Relaxed structures: Ba2ZrRuO6

In Ba2ZrRuO6, one Ba atom in 8 was replaced by Ca, Sr or Cs. All runs used one cell of 40 atoms, in which the atoms and the lattice relaxed.

Ba2ZrRuO6 (P4/mmm), spin-polarized, relaxed in r2SCAN:
{"group": "P4/mmm", "cell": {"a": 4.115, "c": 8.215}, "sites": [["Ba", "2h", 0.5, 0.5, 0.2405], ["O", "2e", 0, 0.5, 0.5], ["O", "2f", 0, 0.5, 0], ["O", "2g", 0, 0, 0.2426], ["Ru", "1a", 0, 0, 0], ["Zr", "1b", 0, 0, 0.5]]}

Ca substituting for Ba in Ba2ZrRuO6 (P4/mmm), 1 in 8, spin-polarized, relaxed in r2SCAN (doubtful: the result may have an error that comes from the set-up or the analysis):
{"group": "I4mm", "cell": {"a": 8.205, "c": 16.405}, "sites": [["Ba", "2a", 0, 0, 0.2491], ["Ba", "2a", 0, 0, 0.7527], ["Ba", "2a", 0, 0, 0.9946], ["Ba", "4b", 0, 0.5, 0.2527], ["Ba", "4b", 0, 0.5, 0.4943], ["Ca", "2a", 0, 0, 0.4695], ["O", "8c", 0.2448, 0.2448, 0.495], ["O", "8c", 0.248, 0.248, 0.2531], ["O", "8d", 0, 0.2395, 0.3774], ["O", "8d", 0, 0.2487, 0.1221], ["O", "8d", 0, 0.2521, 0.8743], ["O", "8d", 0, 0.2535, 0.6278], ["Ru", "8c", 0.2493, 0.2493, 0.3738], ["Zr", "8c", 0.2481, 0.2481, 0.6221]]}

Ca substituting for Ba in Ba2ZrRuO6 (P4/mmm), 1 in 8, spin-polarized, relaxed in PBEsol (doubtful):
{"group": "I4mm", "cell": {"a": 8.12, "c": 16.348}, "sites": [["Ba", "2a", 0, 0, 0.2488], ["Ba", "2a", 0, 0, 0.7517], ["Ba", "2a", 0, 0, 0.996], ["Ba", "4b", 0, 0.5, 0.252], ["Ba", "4b", 0, 0.5, 0.4944], ["Ca", "2a", 0, 0, 0.4675], ["O", "8c", 0.2441, 0.2441, 0.4953], ["O", "8c", 0.2478, 0.2478, 0.2527], ["O", "8d", 0, 0.2402, 0.3768], ["O", "8d", 0, 0.2475, 0.1217], ["O", "8d", 0, 0.2517, 0.8747], ["O", "8d", 0, 0.2555, 0.6296], ["Ru", "8c", 0.2494, 0.2494, 0.8735], ["Zr", "8c", 0.2481, 0.2481, 0.622]]}

Sr substituting for Ba in Ba2ZrRuO6 (P4/mmm), 1 in 8, spin-polarized, relaxed in r2SCAN:
{"group": "I4mm", "cell": {"a": 8.214, "c": 16.397}, "sites": [["Ba", "2a", 0, 0, 0.253], ["Ba", "2a", 0, 0, 0.7531], ["Ba", "2a", 0, 0, 0.9936], ["Ba", "4b", 0, 0.5, 0.2534], ["Ba", "4b", 0, 0.5, 0.494], ["O", "8c", 0.2472, 0.2472, 0.4948], ["O", "8c", 0.2494, 0.2494, 0.2523], ["O", "8d", 0, 0.2453, 0.3756], ["O", "8d", 0, 0.2481, 0.6231], ["O", "8d", 0, 0.2509, 0.1227], ["O", "8d", 0, 0.251, 0.8737], ["Ru", "8c", 0.2491, 0.2491, 0.3739], ["Sr", "2a", 0, 0, 0.4914], ["Zr", "8c", 0.2493, 0.2493, 0.623]]}

Sr substituting for Ba in Ba2ZrRuO6 (P4/mmm), 1 in 8, spin-polarized, relaxed in PBEsol (doubtful):
{"group": "I4mm", "cell": {"a": 8.133, "c": 16.318}, "sites": [["Ba", "2a", 0, 0, 0.253], ["Ba", "2a", 0, 0, 0.7527], ["Ba", "2a", 0, 0, 0.994], ["Ba", "4b", 0, 0.5, 0.2531], ["Ba", "4b", 0, 0.5, 0.4942], ["O", "8c", 0.2476, 0.2476, 0.4951], ["O", "8c", 0.2496, 0.2496, 0.252], ["O", "8d", 0, 0.2459, 0.3753], ["O", "8d", 0, 0.2479, 0.623], ["O", "8d", 0, 0.2509, 0.8738], ["O", "8d", 0, 0.2511, 0.1229], ["Ru", "8c", 0.2493, 0.2493, 0.3738], ["Sr", "2a", 0, 0, 0.4926], ["Zr", "8c", 0.2494, 0.2494, 0.623]]}

Cs substituting for Ba in Ba2ZrRuO6 (P4/mmm), 1 in 8, spin-polarized, relaxed in r2SCAN:
{"group": "I4mm", "cell": {"a": 8.268, "c": 16.373}, "sites": [["Ba", "2a", 0, 0, 0.254], ["Ba", "2a", 0, 0, 0.753], ["Ba", "2a", 0, 0, 0.9942], ["Ba", "4b", 0, 0.5, 0.2519], ["Ba", "4b", 0, 0.5, 0.4927], ["Cs", "2a", 0, 0, 0.4946], ["O", "8c", 0.2438, 0.2438, 0.9933], ["O", "8c", 0.2493, 0.2493, 0.2538], ["O", "8d", 0, 0.2467, 0.1246], ["O", "8d", 0, 0.2482, 0.8728], ["O", "8d", 0, 0.2587, 0.6284], ["O", "8d", 0, 0.259, 0.3704], ["Ru", "8c", 0.25, 0.25, 0.8731], ["Zr", "8c", 0.2498, 0.2498, 0.6228]]}

Cs substituting for Ba in Ba2ZrRuO6 (P4/mmm), 1 in 8, spin-polarized, relaxed in PBEsol (doubtful):
{"group": "I4mm", "cell": {"a": 8.145, "c": 16.368}, "sites": [["Ba", "2a", 0, 0, 0.2513], ["Ba", "2a", 0, 0, 0.7526], ["Ba", "2a", 0, 0, 0.9944], ["Ba", "4b", 0, 0.5, 0.2509], ["Ba", "4b", 0, 0.5, 0.4935], ["Cs", "2a", 0, 0, 0.4952], ["O", "8c", 0.2439, 0.2439, 0.9943], ["O", "8c", 0.2486, 0.2486, 0.2527], ["O", "8d", 0, 0.2457, 0.1249], ["O", "8d", 0, 0.2481, 0.8724], ["O", "8d", 0, 0.2579, 0.3715], ["O", "8d", 0, 0.2602, 0.629], ["Ru", "8c", 0.2491, 0.2491, 0.3729], ["Zr", "8c", 0.2497, 0.2497, 0.6223]]}
